Relaxed structures: Sn3SiO8

In Sn3SiO8, one O atom in 16 (next to 3 Sn) was replaced by N, F or Cl. All runs used one cell of 24 atoms, in which the atoms and the lattice relaxed.

N substituting for O (next to 3 Sn) in Sn3SiO8 (R-3), 1 in 16, spin-polarized, relaxed in PBE (Quantum ESPRESSO):
{"group": "R3", "cell": {"a": 7.013, "c": 17.724}, "sites": [["N", "3a", 0, 0, 0.4315], ["O", "3a", 0, 0, 0.072], ["O", "3a", 0, 0, 0.5629], ["O", "3a", 0, 0, 0.9309], ["O", "9b", 0.0507, 0.2464, 0.1969], ["O", "9b", 0.0533, 0.2461, 0.6949], ["O", "9b", 0.1374, 0.7178, 0.971], ["O", "9b", 0.1379, 0.7144, 0.471], ["Si", "3a", 0, 0, 0.2504], ["Si", "3a", 0, 0, 0.7503], ["Sn", "9b", 0.0022, 0.5002, 0.7505], ["Sn", "9b", 0.1672, 0.8322, 0.5829]]}

F substituting for O (next to 3 Sn) in Sn3SiO8 (R-3), 1 in 16, relaxed in PBE (Quantum ESPRESSO):
{"group": "R3", "cell": {"a": 7.198, "c": 17.898}, "sites": [["F", "3a", 0, 0, 0.5731], ["O", "3a", 0, 0, 0.0758], ["O", "3a", 0, 0, 0.4352], ["O", "3a", 0, 0, 0.9322], ["O", "9b", 0.0831, 0.529, 0.8663], ["O", "9b", 0.0894, 0.5648, 0.36], ["O", "9b", 0.1959, 0.4223, 0.9765], ["O", "9b", 0.1978, 0.7762, 0.4726], ["Si", "3a", 0, 0, 0.2554], ["Si", "3a", 0, 0, 0.7491], ["Sn", "9b", 0.1027, 0.7682, 0.0867], ["Sn", "9b", 0.1039, 0.3471, 0.586]]}

Cl substituting for O (next to 3 Sn) in Sn3SiO8 (R-3), 1 in 16, relaxed in PBE (Quantum ESPRESSO):
{"group": "R3", "cell": {"a": 7.345, "c": 17.973}, "sites": [["Cl", "3a", 0, 0, 0.564], ["O", "3a", 0, 0, 0.0714], ["O", "3a", 0, 0, 0.4211], ["O", "3a", 0, 0, 0.9345], ["O", "9b", 0.0792, 0.8429, 0.1915], ["O", "9b", 0.0838, 0.5492, 0.3639], ["O", "9b", 0.1799, 0.4313, 0.477], ["O", "9b", 0.1924, 0.4205, 0.9683], ["Si", "3a", 0, 0, 0.2464], ["Si", "3a", 0, 0, 0.7521], ["Sn", "9b", 0.0048, 0.4306, 0.75], ["Sn", "9b", 0.098, 0.7295, 0.5861]]}
